Relaxed structures: BaIn2Sb

One point defect at a time was put into BaIn2Sb: Sb-on-In antisite; In-on-Ba antisite. The perfect cell has 32 atoms. Its lattice was held, and the atoms relaxed.

BaIn2Sb (P4mm), relaxed in r2SCAN+D4:
{"group": "P4mm", "cell": {"a": 4.575, "c": 6.408}, "sites": [["Ba", "1a", 0, 0, 0.0053], ["In", "2c", 0, 0.5, 0.4584], ["Sb", "1b", 0.5, 0.5, 0.7888]]}

A neutral Sb-on-In antisite in BaIn2Sb (P4mm), 32-atom cell, relaxed in r2SCAN:
{"group": "Fmm2", "cell": {"a": 18.377, "b": 18.377, "c": 12.888}, "sites": [["Ba", "8c", 0, 0.119, 0.8695], ["Ba", "8c", 0, 0.1239, 0.3838], ["Ba", "16e", 0.2479, 0.1272, 0.3771], ["In", "4a", 0, 0, 0.103], ["In", "8b", 0.25, 0.25, 0.1071], ["In", "8c", 0, 0.2463, 0.1019], ["In", "8d", 0.2421, 0, 0.1005], ["In", "16e", 0.1241, 0.1262, 0.103], ["In", "16e", 0.1279, 0.1246, 0.604], ["Sb", "4a", 0, 0, 0.6366], ["Sb", "8d", 0.1213, 0, 0.2662], ["Sb", "8d", 0.1405, 0, 0.7671], ["Sb", "16e", 0.1233, 0.2489, 0.7689]]}

A neutral Sb-on-In antisite in BaIn2Sb (P4mm), 32-atom cell, relaxed in PBEsol:
{"group": "Fmm2", "cell": {"a": 18.168, "b": 18.168, "c": 12.488}, "sites": [["Ba", "8c", 0, 0.1211, 0.8701], ["Ba", "8c", 0, 0.1231, 0.3811], ["Ba", "16e", 0.249, 0.127, 0.3744], ["In", "4a", 0, 0, 0.1032], ["In", "8b", 0.25, 0.25, 0.105], ["In", "8c", 0, 0.2474, 0.1012], ["In", "8d", 0.2456, 0, 0.0994], ["In", "16e", 0.1244, 0.1254, 0.102], ["In", "16e", 0.1277, 0.1252, 0.6027], ["Sb", "4a", 0, 0, 0.626], ["Sb", "8d", 0.1237, 0, 0.2711], ["Sb", "8d", 0.1343, 0, 0.7743], ["Sb", "16e", 0.1233, 0.25, 0.7734]]}

A neutral Sb-on-In antisite in BaIn2Sb (P4mm), 32-atom cell, relaxed in r2SCAN+D4:
{"group": "Fmm2", "cell": {"a": 18.3, "b": 18.3, "c": 12.817}, "sites": [["Ba", "8c", 0, 0.1192, 0.87], ["Ba", "8c", 0, 0.1238, 0.3837], ["Ba", "16e", 0.248, 0.1272, 0.377], ["In", "4a", 0, 0, 0.1031], ["In", "8b", 0.25, 0.25, 0.1067], ["In", "8c", 0, 0.2462, 0.1016], ["In", "8d", 0.2427, 0, 0.1003], ["In", "16e", 0.1243, 0.1261, 0.1027], ["In", "16e", 0.1278, 0.1248, 0.6036], ["Sb", "4a", 0, 0, 0.6342], ["Sb", "8d", 0.1216, 0, 0.2669], ["Sb", "8d", 0.1396, 0, 0.7681], ["Sb", "16e", 0.1233, 0.2491, 0.7696]]}

A neutral In-on-Ba antisite in BaIn2Sb (P4mm), 32-atom cell, relaxed in r2SCAN:
{"group": "I4mm", "cell": {"a": 12.995, "c": 12.888}, "sites": [["Ba", "2a", 0, 0, 0.0003], ["Ba", "4b", 0, 0.5, 0.4996], ["Ba", "8c", 0.2456, 0.2456, 0.502], ["In", "2a", 0, 0, 0.5417], ["In", "8c", 0.1248, 0.1248, 0.2272], ["In", "8c", 0.1256, 0.1256, 0.73], ["In", "16e", 0.1242, 0.3757, 0.7291], ["Sb", "8d", 0, 0.247, 0.3889], ["Sb", "8d", 0, 0.2511, 0.8944]]}

A neutral In-on-Ba antisite in BaIn2Sb (P4mm), 32-atom cell, relaxed in PBEsol:
{"group": "I4mm", "cell": {"a": 12.847, "c": 12.488}, "sites": [["Ba", "2a", 0, 0, 0.9983], ["Ba", "4b", 0, 0.5, 0.4983], ["Ba", "8c", 0.2477, 0.2477, 0.5002], ["In", "2a", 0, 0, 0.5226], ["In", "8c", 0.1247, 0.1247, 0.2268], ["In", "8c", 0.1249, 0.1249, 0.7256], ["In", "16e", 0.1239, 0.3749, 0.2295], ["Sb", "8d", 0, 0.244, 0.3968], ["Sb", "8d", 0, 0.2506, 0.8982]]}

A neutral In-on-Ba antisite in BaIn2Sb (P4mm), 32-atom cell, relaxed in r2SCAN+D4:
{"group": "I4mm", "cell": {"a": 12.94, "c": 12.817}, "sites": [["Ba", "2a", 0, 0, 0.0004], ["Ba", "4b", 0, 0.5, 0.4998], ["Ba", "8c", 0.2459, 0.2459, 0.502], ["In", "2a", 0, 0, 0.5389], ["In", "8c", 0.1248, 0.1248, 0.227], ["In", "8c", 0.1255, 0.1255, 0.7291], ["In", "16e", 0.1242, 0.3756, 0.2291], ["Sb", "8d", 0, 0.2463, 0.3901], ["Sb", "8d", 0, 0.251, 0.8948]]}
